Relaxed structures: LaAu2ZnSn

In LaAu2ZnSn, every Sn atom was replaced by Ge, In, Sb or Pb. Each began in the structure of LaAu2ZnSn, and the atoms and the lattice relaxed within its symmetry.

LaAu2ZnSn (P4/nmm), relaxed in PBEsol (VASP):
{"group": "P4/nmm", "origin": 2, "cell": {"a": 4.753, "c": 9.782}, "sites": [["Au", "2a", 0.25, 0.75, 0], ["Au", "2c", 0.25, 0.25, 0.4168], ["La", "2c", 0.25, 0.25, 0.7604], ["Sn", "2c", 0.25, 0.25, 0.1471], ["Zn", "2b", 0.25, 0.75, 0.5]]}

LaAu2ZnGe (P4/nmm), relaxed in PBEsol (VASP):
{"group": "P4/nmm", "origin": 2, "cell": {"a": 4.448, "c": 10.223}, "sites": [["Au", "2a", 0.25, 0.75, 0], ["Au", "2c", 0.25, 0.25, 0.3766], ["Ge", "2c", 0.25, 0.25, 0.1366], ["La", "2c", 0.25, 0.25, 0.7546], ["Zn", "2b", 0.25, 0.75, 0.5]]}

LaAu2ZnIn (P4/nmm), unstable to distortion according to a learned potential, relaxed in PBEsol (VASP):
{"group": "P4/nmm", "origin": 2, "cell": {"a": 4.755, "c": 9.755}, "sites": [["Au", "2a", 0.25, 0.75, 0], ["Au", "2c", 0.25, 0.25, 0.4095], ["In", "2c", 0.25, 0.25, 0.1399], ["La", "2c", 0.25, 0.25, 0.7535], ["Zn", "2b", 0.25, 0.75, 0.5]]}

LaAu2ZnSb (P4/nmm), unstable to distortion according to a learned potential, relaxed in PBEsol (VASP):
{"group": "P4/nmm", "origin": 2, "cell": {"a": 4.484, "c": 10.944}, "sites": [["Au", "2a", 0.25, 0.75, 0], ["Au", "2c", 0.25, 0.25, 0.3885], ["La", "2c", 0.25, 0.25, 0.7372], ["Sb", "2c", 0.25, 0.25, 0.1491], ["Zn", "2b", 0.25, 0.75, 0.5]]}

LaAu2ZnPb (P4/nmm), unstable to distortion according to a learned potential, relaxed in PBEsol (VASP):
{"group": "P4/nmm", "origin": 2, "cell": {"a": 4.865, "c": 9.735}, "sites": [["Au", "2a", 0.25, 0.75, 0], ["Au", "2c", 0.25, 0.25, 0.4377], ["La", "2c", 0.25, 0.25, 0.7698], ["Pb", "2c", 0.25, 0.25, 0.1562], ["Zn", "2b", 0.25, 0.75, 0.5]]}

LaAu2ZnGe (P4/nmm), held on the lattice of LaAu2ZnSn, relaxed in r2SCAN (VASP):
{"group": "P4/nmm", "origin": 2, "cell": {"a": 4.79, "c": 9.9}, "sites": [["Au", "2a", 0.25, 0.75, 0], ["Au", "2c", 0.25, 0.25, 0.3977], ["Ge", "2c", 0.25, 0.25, 0.1398], ["La", "2c", 0.25, 0.25, 0.7711], ["Zn", "2b", 0.25, 0.75, 0.5]]}

LaAu2ZnGe (P4/nmm), held on the lattice of LaAu2ZnSn, relaxed in PBEsol (VASP):
{"group": "P4/nmm", "origin": 2, "cell": {"a": 4.74, "c": 9.824}, "sites": [["Au", "2a", 0.25, 0.75, 0], ["Au", "2c", 0.25, 0.25, 0.3927], ["Ge", "2c", 0.25, 0.25, 0.1358], ["La", "2c", 0.25, 0.25, 0.765], ["Zn", "2b", 0.25, 0.75, 0.5]]}
